Relaxed structures: Li2VAlO4

Films of Li2VAlO4 with (100) faces were cut to different thicknesses. Each has the bulk's composition, and bare surfaces. Indices refer to the conventional cell of the ordered crystal (Pmmn). The in-plane lattice was held at the bulk's, and all atoms relaxed.

The (100) surface of Li2VAlO4 (Pmmn), 6.0 Å film, spin-polarized, relaxed in PBEsol:
24
Lattice="6.5103 0 0 0 5.8989 0 0 0 17.0325" pbc="T T F"
O 1.542 4.76 6.347
O 4.968 4.76 6.347
Li 1.57 1.023 6.437
Li 4.94 1.023 6.437
O 0 2.162 6.472
V 3.255 3.927 6.531
O 3.255 2.095 6.619
Al 0 3.911 6.634
O 1.668 1.019 8.516
O 4.842 1.019 8.516
V 0 1.924 8.516
Al 3.255 1.921 8.516
O 3.255 3.791 8.516
O 0 3.868 8.516
Li 1.676 5.01 8.516
Li 4.834 5.01 8.516
O 3.255 2.095 10.413
Al 0 3.911 10.398
V 3.255 3.927 10.502
Li 1.57 1.023 10.595
Li 4.94 1.023 10.595
O 0 2.162 10.561
O 1.542 4.76 10.685
O 4.968 4.76 10.685
